Crystal record: NdNiAl3 (Pm-3m)

The starting structure is that of TbRuGa3 (Pm-3m), with Tb replaced by Nd, Ru replaced by Ni, and Ga replaced by Al.

VASP relaxed the atoms and the lattice in PBE, with PBE PAW potentials (Al, Ni_pv, Nd_3), a 520 eV cutoff, Gaussian smearing of 0.1 eV and 4×4×4 k-points along the computed cell's own vectors. The spins are collinear and spin–orbit coupling is left out, so no moment has an orbital part. An atom's moment is the part within a sphere round it, so the atoms' moments needn't add up to the cell's.

Computing times, on virtual CPUs of a shared server
Method | k-points | Work | Runs | Total CPU time
PBE (VASP) | 4×4×4 | 1 cell of 15 atoms, relaxed | 3 | 20 min
A total includes any relaxation, mostly from another method's geometry, and further runs for band edges, spin states, other properties or references, whose cells and meshes can differ.

The 4f electrons of Nd are frozen in the core, as in Nd³⁺, so no computed moment includes theirs. By Hund's rules the free ion has 3.27 μB, from spin and orbit together, and a crystal's field can lower that. The PBE formation energy is against the pure elements, each relaxed by the same method, and has no fitted corrections. In a test on known compounds, such values lay typically 0.05 eV per atom from measured enthalpies, and over 0.18 in one case of ten. It doesn't show whether the crystal is stable against other compounds.

The crystal is cubic, Pm-3m (No. 221), with a = 6.486 Å. These and the sites are of the conventional cell, and the computed one has 15 atoms.

Element | Site | Position | Spin moment in PBE, without the 4f electrons of Nd (μB)
Al | 1b | 1/2, 1/2, 1/2 | 0.00
Al | 8g | 0.2054, 0.2054, 0.2054 | 0.00
Ni | 3d | 0, 0, 1/2 | 0.00
Nd | 3c | 0, 1/2, 1/2 | 0.00

Net spin moment of the 15-atom cell, without the 4f electrons of Nd: PBE gives 0.00 μB
Formation energy: PBE gives −0.438 eV/atom
Volume: PBE gives 18.19 Å³ per atom

In PBE the state given has no atom with a moment of 0.1 μB or more, and no gap or one of under 0.1 eV. Its spins started with sizes of 1.5 μB on Ni. The crystal was first relaxed from a start with parallel spins, and one other pattern of signs was then tried at that geometry. That ended with much the same moments as the first. An order that wasn't tried may lie lower. The relaxation kept the symmetry of the atoms and their starting spins. Any distortions of under 0.02 Å were then averaged out.